Trigonal Hg3S2Te from first principles

Hg3S2Te was modelled from Zn3S2Te (R3m; itself made from ZnS by substitution) by replacing Zn by Hg.

We optimised the atoms and lattice with plane-wave r2SCAN in our DFT code, keeping the symmetry. For comparison we relaxed it with PBEsol (our DFT code) and the machine-learned potential PET-OMAD-S.

Computing times, on virtual CPUs of a shared AMD EPYC server
Method | k-points | One run
r2SCAN (our DFT code) | 7×7×7 | 1.8 min on 1 CPU
PBEsol (our DFT code) | 7×7×7 | 56 s on 1 CPU
HSE06 (VASP) | 4×4×4 | not given
HISS (our DFT code) | 4×4×4 | 60 s on 2 CPUs
PET-OMAD-S | n/a | under 1 s on 1 CPU
One run is the wall time to compute the 6-atom cell from scratch, at fixed geometry with those k-points, plus any analysis of its bands, orbitals and charges, which differs between methods.

The formation energy's elemental references include the S8 molecule.

The crystal is trigonal (R3m). Its primitive cell in POSCAR format:
Hg3S2Te
1.0
-4.3392 0 0
2.1696 -3.7579 0
2.1696 1.2526 10.6921
S Hg Te
2 3 1
Direct
0.8252 0.9126 0.7378
0.9508 0.4754 0.4262
0.9838 0.9919 0.9758
0.5694 0.7847 0.3541
0.1115 0.5557 0.6672
0.3926 0.6963 0.089

Property | r2SCAN | PBEsol | PET-OMAD-S
Formation energy (eV/atom) | −0.178 | −0.143 | −0.137
Volume per atom (Å³) | 29.06 | 28.25 | 28.21
Bulk modulus (GPa) | n/a | 51 | 49
Shear modulus (GPa) | n/a | 13 | 12
Debye temperature from elasticity (K) | n/a | 144 | 136
Highest TO phonon at Γ (cm⁻¹) | 267 | 266 | 274

It has no band gap in r2SCAN. mBJ in the program VASP has no result, as it failed a test of convergence.

At 0 K, r2SCAN finds a vibration that is very soft or unstable, though PBEsol finds no imaginary vibration at the zone centre.